Relaxed structures: PdNiGe

In PdNiGe, one Ge atom in 9 (next to 6 Ni and 3 Pd) was replaced by Ga or Sn. All runs used one cell of 27 atoms, in which the atoms and the lattice relaxed.

PdNiGe (P31m), relaxed in r2SCAN:
{"group": "P31m", "cell": {"a": 6.223, "c": 3.588}, "sites": [["Ge", "1a", 0, 0, 0.5001], ["Ge", "2b", "1/3", "2/3", 0.9998], ["Ni", "3c", 0, 0.2522, 0.0001], ["Pd", "3c", 0, 0.5964, 0.5]]}

PdNiGe (P31m), relaxed in PBEsol:
{"group": "P31m", "cell": {"a": 6.213, "c": 3.543}, "sites": [["Ge", "1a", 0, 0, 0.5], ["Ge", "2b", "1/3", "2/3", 0.0001], ["Ni", "3c", 0, 0.7471, 0], ["Pd", "3c", 0, 0.4033, 0.5]]}

PdNiGe (P31m), relaxed in HSE06:
{"group": "P31m", "cell": {"a": 6.265, "c": 3.511}, "sites": [["Ge", "1a", 0, 0, 0.4999], ["Ge", "2b", "1/3", "2/3", 0.0002], ["Ni", "3c", 0, 0.7449, 0.9999], ["Pd", "3c", 0, 0.4015, 0.5]]}

PdNiGe (P31m), relaxed in HISS:
{"group": "P31m", "cell": {"a": 6.235, "c": 3.493}, "sites": [["Ge", "1a", 0, 0, 0.4999], ["Ge", "2b", "1/3", "2/3", 0.0003], ["Ni", "3c", 0, 0.7453, 0.9998], ["Pd", "3c", 0, 0.4021, 0.5]]}

Ga substituting for Ge (next to 6 Ni and 3 Pd) in PdNiGe (P31m), 1 in 9, relaxed in r2SCAN:
{"group": "R3m", "cell": {"a": 10.763, "c": 10.8}, "sites": [["Ga", "3a", 0, 0, 0.167], ["Ge", "3a", 0, 0, 0.4997], ["Ge", "3a", 0, 0, 0.8333], ["Ge", "18c", 0.0001, 0.3339, 0.6667], ["Ni", "9b", 0.084, 0.1681, 0.6663], ["Ni", "9b", 0.0844, 0.1687, 0.998], ["Ni", "9b", 0.0845, 0.169, 0.3357], ["Pd", "9b", 0.1981, 0.3962, 0.1671], ["Pd", "9b", 0.1988, 0.3977, 0.5003], ["Pd", "9b", 0.1989, 0.3979, 0.8326]]}

Ga substituting for Ge (next to 6 Ni and 3 Pd) in PdNiGe (P31m), 1 in 9, relaxed in PBEsol:
{"group": "R3m", "cell": {"a": 10.741, "c": 10.676}, "sites": [["Ga", "3a", 0, 0, 0.1669], ["Ge", "3a", 0, 0, 0.4996], ["Ge", "3a", 0, 0, 0.8334], ["Ge", "18c", 0, 0.3339, 0.6667], ["Ni", "9b", 0.0842, 0.1684, 0.6663], ["Ni", "9b", 0.0846, 0.1692, 0.9981], ["Ni", "9b", 0.0847, 0.1694, 0.3356], ["Pd", "9b", 0.1982, 0.3964, 0.1672], ["Pd", "9b", 0.1988, 0.3977, 0.8325], ["Pd", "9b", 0.1988, 0.3977, 0.5003]]}

Ga substituting for Ge (next to 6 Ni and 3 Pd) in PdNiGe (P31m), 1 in 9, relaxed in HSE06:
{"group": "R3m", "cell": {"a": 10.824, "c": 10.603}, "sites": [["Ga", "3a", 0, 0, 0.1667], ["Ge", "3a", 0, 0, 0.4993], ["Ge", "3a", 0, 0, 0.8338], ["Ge", "18c", 0.0005, 0.3334, 0.0001], ["Ni", "9b", 0.0848, 0.1695, 0.6664], ["Ni", "9b", 0.0856, 0.1712, 0.3359], ["Ni", "9b", 0.0857, 0.1713, 0.9976], ["Pd", "9b", 0.1989, 0.3978, 0.1672], ["Pd", "9b", 0.1995, 0.399, 0.5007], ["Pd", "9b", 0.1995, 0.3991, 0.8322]]}

Ga substituting for Ge (next to 6 Ni and 3 Pd) in PdNiGe (P31m), 1 in 9, relaxed in HISS:
{"group": "R3m", "cell": {"a": 10.767, "c": 10.565}, "sites": [["Ga", "3a", 0, 0, 0.1667], ["Ge", "3a", 0, 0, 0.4994], ["Ge", "3a", 0, 0, 0.8338], ["Ge", "18c", 0.0005, 0.3336, 0], ["Ni", "9b", 0.0846, 0.1692, 0.6665], ["Ni", "9b", 0.0855, 0.171, 0.3361], ["Ni", "9b", 0.0856, 0.1712, 0.9974], ["Pd", "9b", 0.1987, 0.3974, 0.167], ["Pd", "9b", 0.1993, 0.3986, 0.501], ["Pd", "9b", 0.1993, 0.3987, 0.832]]}

Sn substituting for Ge (next to 6 Ni and 3 Pd) in PdNiGe (P31m), 1 in 9, relaxed in r2SCAN:
{"group": "R3m", "cell": {"a": 10.79, "c": 10.978}, "sites": [["Ge", "3a", 0, 0, 0.5023], ["Ge", "3a", 0, 0, 0.8306], ["Ge", "18c", 0.0002, 0.333, 0.6664], ["Ni", "9b", 0.0835, 0.1671, 0.665], ["Ni", "9b", 0.0858, 0.1716, 0.9918], ["Ni", "9b", 0.0862, 0.1725, 0.3441], ["Pd", "9b", 0.1941, 0.3882, 0.8308], ["Pd", "9b", 0.1967, 0.3934, 0.1682], ["Pd", "9b", 0.1988, 0.3976, 0.5002], ["Sn", "3a", 0, 0, 0.1683]]}

Sn substituting for Ge (next to 6 Ni and 3 Pd) in PdNiGe (P31m), 1 in 9, relaxed in PBEsol:
{"group": "R3m", "cell": {"a": 10.758, "c": 10.867}, "sites": [["Ge", "3a", 0, 0, 0.5022], ["Ge", "3a", 0, 0, 0.8305], ["Ge", "18c", 0.0002, 0.333, 0.6664], ["Ni", "9b", 0.0837, 0.1673, 0.6649], ["Ni", "9b", 0.0858, 0.1716, 0.9919], ["Ni", "9b", 0.0863, 0.1726, 0.3441], ["Pd", "9b", 0.1942, 0.3883, 0.8309], ["Pd", "9b", 0.1966, 0.3933, 0.1681], ["Pd", "9b", 0.1988, 0.3976, 0.5001], ["Sn", "3a", 0, 0, 0.1684]]}

Sn substituting for Ge (next to 6 Ni and 3 Pd) in PdNiGe (P31m), 1 in 9, relaxed in HSE06:
{"group": "R3m", "cell": {"a": 10.912, "c": 10.648}, "sites": [["Ge", "3a", 0, 0, 0.5015], ["Ge", "3a", 0, 0, 0.8316], ["Ge", "18c", 0.0002, 0.3324, 0.6665], ["Ni", "9b", 0.0845, 0.169, 0.6651], ["Ni", "9b", 0.0876, 0.1753, 0.9921], ["Ni", "9b", 0.0879, 0.1758, 0.3435], ["Pd", "9b", 0.1959, 0.3919, 0.8309], ["Pd", "9b", 0.1981, 0.3962, 0.1677], ["Pd", "9b", 0.2, 0.4, 0.5007], ["Sn", "3a", 0, 0, 0.1679]]}

Sn substituting for Ge (next to 6 Ni and 3 Pd) in PdNiGe (P31m), 1 in 9, relaxed in HISS:
{"group": "R3m", "cell": {"a": 10.856, "c": 10.606}, "sites": [["Ge", "3a", 0, 0, 0.5016], ["Ge", "3a", 0, 0, 0.8316], ["Ge", "18c", 0.0001, 0.3324, 0.6665], ["Ni", "9b", 0.0844, 0.1687, 0.6652], ["Ni", "9b", 0.0875, 0.1749, 0.9921], ["Ni", "9b", 0.0877, 0.1753, 0.3434], ["Pd", "9b", 0.1958, 0.3917, 0.8309], ["Pd", "9b", 0.1979, 0.3957, 0.1677], ["Pd", "9b", 0.1998, 0.3996, 0.5007], ["Sn", "3a", 0, 0, 0.1678]]}
